Mo3VSi4 (Pmmm)

Mo3VSi4 was modelled from Ti3VSi4 (Pmm2; itself made from TiSi by substitution) by replacing Ti by Mo.

How was it computed?
r2SCAN: meta-GGA DFT (our DFT code), gave the structure
HSE06: hybrid DFT (our DFT code), relaxed for itself
PBEsol: plane-wave DFT (our DFT code), relaxed for itself
PET-OMat-S: machine-learned potential, relaxed for itself

Computing times, on virtual CPUs of a shared AMD EPYC server
Method | k-points | One run
r2SCAN (our DFT code) | 11×5×9 | 58 s on 1 CPU
r2SCAN (VASP) | 11×5×9 | not given
PBEsol (our DFT code) | 11×5×9 | 41 s on 1 CPU
MN15-L (VASP) | 11×5×9 | not given
HSE06 (our DFT code) | 9×4×7 | 51 s on 4 CPUs
PET-OMat-S | n/a | under 1 s on 1 CPU
One run is the wall time to compute the 8-atom cell from scratch, at fixed geometry with those k-points, plus any analysis of its bands, orbitals and charges, which differs between methods.

A machine-learned potential finds that this structure, once disturbed, distorts and gains at least 164 meV per atom. HSE06 tends to make a metal's bands too wide and its moments too large, so a GGA is often nearer to measurement. The density of states is a broadened average over interpolated bands, and can be 20% or more from the value at the Fermi level itself.

Where are the atoms?
Orthorhombic, Pmmm (No. 47), with a = 3.269 Å, b = 4.439 Å, c = 7.635 Å
Si 2q (0, 0, 0.251), 2t (1/2, 1/2, 0.257)
Mo 1d (1/2, 0, 1/2), 1b (1/2, 0, 0), 1e (0, 1/2, 0)
V 1g (0, 1/2, 1/2)

What is known of its stability?
At 0 K, PBEsol finds it unstable, with imaginary vibration at the zone centre (down to 133i cm⁻¹).

What does the calculation predict?
Property | r2SCAN | HSE06 | PBEsol | PET-OMat-S
Formation energy (eV/atom) | −0.084 | −0.111 | −0.188 | −0.109
Volume per atom (Å³) | 13.85 | 13.75 | 13.72 | 14.10
Density of states at E_F (states/eV per atom) | 0.67 | 0.52 | 0.70 | n/a
Highest phonon at Γ (cm⁻¹) | n/a | n/a | 413 | 396

It has no band gap in r2SCAN, and the states at the Fermi level are mainly Mo d and V d. It has none in HSE06 either.